Relaxed structures: InAlN2

Biaxial strain was applied to InAlN2 in the (0001) plane. Positive strain is tensile. Indices refer to the conventional cell of the ordered crystal (R3m). The atoms and the rest of the lattice relaxed, so that the only stress is the imposed one.

InAlN2 (R3m), -1% biaxial strain in the (0001) plane, relaxed in PBEsol (Quantum ESPRESSO):
{"group": "R3m", "cell": {"a": 3.265, "c": 16.459}, "sites": [["Al", "3a", 0, 0, 0.499], ["In", "3a", 0, 0, 0.9982], ["N", "3a", 0, 0, 0.386], ["N", "3a", 0, 0, 0.8667]]}

InAlN2 (R3m), -0.5% biaxial strain in the (0001) plane, relaxed in PBEsol (Quantum ESPRESSO):
{"group": "R3m", "cell": {"a": 3.282, "c": 16.416}, "sites": [["Al", "3a", 0, 0, 0.4991], ["In", "3a", 0, 0, 0.9986], ["N", "3a", 0, 0, 0.3858], ["N", "3a", 0, 0, 0.8665]]}

InAlN2 (R3m), +0.5% biaxial strain in the (0001) plane, relaxed in PBEsol (Quantum ESPRESSO):
{"group": "R3m", "cell": {"a": 3.314, "c": 16.331}, "sites": [["Al", "3a", 0, 0, 0.5007], ["In", "3a", 0, 0, 0.0008], ["N", "3a", 0, 0, 0.1338], ["N", "3a", 0, 0, 0.6148]]}

InAlN2 (R3m), +1% biaxial strain in the (0001) plane, relaxed in PBEsol (Quantum ESPRESSO):
{"group": "R3m", "cell": {"a": 3.331, "c": 16.29}, "sites": [["Al", "3a", 0, 0, 0.5006], ["In", "3a", 0, 0, 0.0005], ["N", "3a", 0, 0, 0.1339], ["N", "3a", 0, 0, 0.615]]}

InAlN2 (R3m), +1% biaxial strain in the (0001) plane, other dimensions held, relaxed in PBEsol (Quantum ESPRESSO):
{"group": "R3m", "cell": {"a": 3.331, "c": 16.374}, "sites": [["Al", "3a", 0, 0, 0.5007], ["In", "3a", 0, 0, 0.0006], ["N", "3a", 0, 0, 0.1338], ["N", "3a", 0, 0, 0.6149]]}
